Computed properties of YMgB4 (P6/mmm)

YMgB4 was built from YB2 (P6/mmm) by making a 1 + 1 superlattice of Y and Mg (0001) planes.

The geometry is from r2SCAN (our DFT code, 500 eV cutoff) under symmetry constraints. Values from the hybrid HSE06 (our DFT code) follow a separate relaxation.

Computing times, on virtual CPUs of a shared AMD EPYC server
Method | k-points | One run
r2SCAN (our DFT code) | 14×14×5 | 23 s on 1 CPU
MS-PBEl (VASP) | 14×14×5 | not given
r2SCAN+SOC (our DFT code) | 14×14×5 | 29 s on 1 CPU
HSE06 (our DFT code) | 13×13×5 | 43 s on 4 CPUs
HISS (our DFT code) | 13×13×5 | 35 s on 4 CPUs
RPA@r2SCAN (VASP) | n/a | not given
One run is the wall time to compute the 6-atom cell from scratch, at fixed geometry with those k-points, plus any analysis of its bands, orbitals and charges, which differs between methods. The RPA's time for a cell covers about twenty starts of its program, on the primitive cell and several k-meshes, which count as one run.

The plasma energy is the unscreened one, from the bands' slopes on the Fermi surface, which was sampled on a fine grid of its own, and not on the k-mesh. It is not the plasmon's energy, which is shifted by transitions between bands. Among metals that have been measured, Drude fits to optical data mostly come within 10% of such values for simple and noble metals. They are up to about 40% lower for transition metals and their compounds, and lower still for strongly correlated ones. The mean over directions is a root mean square. The resistivity is only the part that phonons cause in a perfect, ordered crystal, by the Boltzmann equation with harmonic phonons and no thermal expansion. ABINIT's is scaled to our DFT code's PBEsol plasma energy. In tests, half of 74 compounds measured 1.1 to 2 times r2SCAN's value, or 1.2 to 2.1 times PBEsol's, in part from their defects. A quarter measured more, carbides often several times as much, and a few about a third less than was computed. The mean over directions is the inverse of the mean conductivity, and is near a polycrystal's value. HSE06 tends to make a metal's bands too wide and its moments too large, so a GGA is often nearer to measurement.

{"space_group": "P6/mmm (No. 191)", "abc_angstrom": [3.192, 3.192, 7.381], "angles": [90, 90, 120], "sites": [["B", "4h", 0.3333, 0.6667, 0.2375], ["Mg", "1a", 0, 0, 0], ["Y", "1b", 0, 0, 0.5]]}

At 0 K, r2SCAN finds no imaginary vibration in a supercell of 300 atoms. The RPA's numerical error is about 5 meV per atom in a crystal with a clear gap and 15 in one without, or at times three times that, so it doesn't resolve smaller differences. In RPA@r2SCAN (VASP), at the r2SCAN geometry, this crystal's formation energy from the elements is −0.363 eV/atom.

Property | r2SCAN | HSE06
Formation energy (eV/atom) | −0.366 | −0.334
Volume per atom (Å³) | 10.85 | 10.79
Resistivity from phonons at 300 K (mean over directions), in μΩ cm | 32.0 | n/a
Drude plasma energy (mean over directions), in eV | 4.13 | n/a

It has no band gap in r2SCAN, and the states at the Fermi level are mainly B p and Y d. It has none in HSE06 or HISS either.